Relaxed structures: CoAgCu2

A uniaxial stress strained CoAgCu2 along [001]. Positive strain is tensile. Indices refer to the conventional cell of the ordered crystal (Pmm2). On the hexagonal axes of the simpler crystal in which Co and Ag aren't told apart, [001] is of the type <10-10>. The atoms and the rest of the lattice relaxed, so that the only stress is the imposed one.

CoAgCu2 (Pmm2), spin-polarized, relaxed in AM05 (VASP):
{"group": "Pmm2", "cell": {"a": 2.559, "b": 4.237, "c": 4.628}, "sites": [["Ag", "1a", 0, 0, 0.8254], ["Co", "1c", 0.5, 0, 0.3283], ["Cu", "1b", 0, 0.5, 0.4893], ["Cu", "1d", 0.5, 0.5, 0.0236]]}

CoAgCu2 (Pmm2), -1.6% uniaxial strain along [001], spin-polarized, relaxed in PBEsol (Quantum ESPRESSO) (doubtful):
{"group": "Pmm2", "cell": {"a": 2.575, "b": 4.254, "c": 4.559}, "sites": [["Ag", "1a", 0, 0, 0.8278], ["Co", "1c", 0.5, 0, 0.3304], ["Cu", "1b", 0, 0.5, 0.4884], ["Cu", "1d", 0.5, 0.5, 0.0201]]}

CoAgCu2 (Pmm2), -1.6% uniaxial strain along [001], spin-polarized, relaxed in AM05 (VASP):
{"group": "Pmm2", "cell": {"a": 2.574, "b": 4.256, "c": 4.554}, "sites": [["Ag", "1a", 0, 0, 0.8281], ["Co", "1c", 0.5, 0, 0.3306], ["Cu", "1b", 0, 0.5, 0.4887], ["Cu", "1d", 0.5, 0.5, 0.0191]]}

CoAgCu2 (Pmm2), -0.8% uniaxial strain along [001], spin-polarized, relaxed in PBEsol (Quantum ESPRESSO) (doubtful):
{"group": "Pmm2", "cell": {"a": 2.567, "b": 4.244, "c": 4.596}, "sites": [["Ag", "1a", 0, 0, 0.8264], ["Co", "1c", 0.5, 0, 0.3292], ["Cu", "1b", 0, 0.5, 0.4887], ["Cu", "1d", 0.5, 0.5, 0.0224]]}

CoAgCu2 (Pmm2), -0.8% uniaxial strain along [001], spin-polarized, relaxed in AM05 (VASP):
{"group": "Pmm2", "cell": {"a": 2.566, "b": 4.247, "c": 4.591}, "sites": [["Ag", "1a", 0, 0, 0.8267], ["Co", "1c", 0.5, 0, 0.3294], ["Cu", "1b", 0, 0.5, 0.4891], ["Cu", "1d", 0.5, 0.5, 0.0214]]}

CoAgCu2 (Pmm2), +0.8% uniaxial strain along [001], spin-polarized, relaxed in PBEsol (Quantum ESPRESSO) (doubtful):
{"group": "Pmm2", "cell": {"a": 2.554, "b": 4.222, "c": 4.67}, "sites": [["Ag", "1a", 0, 0, 0.8239], ["Co", "1c", 0.5, 0, 0.3273], ["Cu", "1b", 0, 0.5, 0.4888], ["Cu", "1d", 0.5, 0.5, 0.0267]]}

CoAgCu2 (Pmm2), +0.8% uniaxial strain along [001], spin-polarized, relaxed in AM05 (VASP):
{"group": "Pmm2", "cell": {"a": 2.553, "b": 4.227, "c": 4.665}, "sites": [["Ag", "1a", 0, 0, 0.8241], ["Co", "1c", 0.5, 0, 0.3273], ["Cu", "1b", 0, 0.5, 0.4894], ["Cu", "1d", 0.5, 0.5, 0.0258]]}

CoAgCu2 (Pmm2), +1.6% uniaxial strain along [001], spin-polarized, relaxed in PBEsol (Quantum ESPRESSO) (doubtful):
{"group": "Pmm2", "cell": {"a": 2.549, "b": 4.21, "c": 4.708}, "sites": [["Ag", "1a", 0, 0, 0.8228], ["Co", "1c", 0.5, 0, 0.3264], ["Cu", "1b", 0, 0.5, 0.4887], ["Cu", "1d", 0.5, 0.5, 0.0287]]}

CoAgCu2 (Pmm2), +1.6% uniaxial strain along [001], spin-polarized, relaxed in AM05 (VASP):
{"group": "Pmm2", "cell": {"a": 2.548, "b": 4.215, "c": 4.702}, "sites": [["Ag", "1a", 0, 0, 0.823], ["Co", "1c", 0.5, 0, 0.3265], ["Cu", "1b", 0, 0.5, 0.4893], ["Cu", "1d", 0.5, 0.5, 0.028]]}

CoAgCu2 (Pmm2), +1.6% uniaxial strain along [001], other dimensions held, spin-polarized, relaxed in PBEsol (Quantum ESPRESSO) (doubtful):
{"group": "Pmm2", "cell": {"a": 2.56, "b": 4.233, "c": 4.708}, "sites": [["Ag", "1a", 0, 0, 0.8233], ["Co", "1c", 0.5, 0, 0.3268], ["Cu", "1b", 0, 0.5, 0.4884], ["Cu", "1d", 0.5, 0.5, 0.0281]]}

CoAgCu2 (Pmm2), +1.6% uniaxial strain along [001], other dimensions held, spin-polarized, relaxed in AM05 (VASP):
{"group": "Pmm2", "cell": {"a": 2.559, "b": 4.237, "c": 4.702}, "sites": [["Ag", "1a", 0, 0, 0.8235], ["Co", "1c", 0.5, 0, 0.3269], ["Cu", "1b", 0, 0.5, 0.489], ["Cu", "1d", 0.5, 0.5, 0.0273]]}
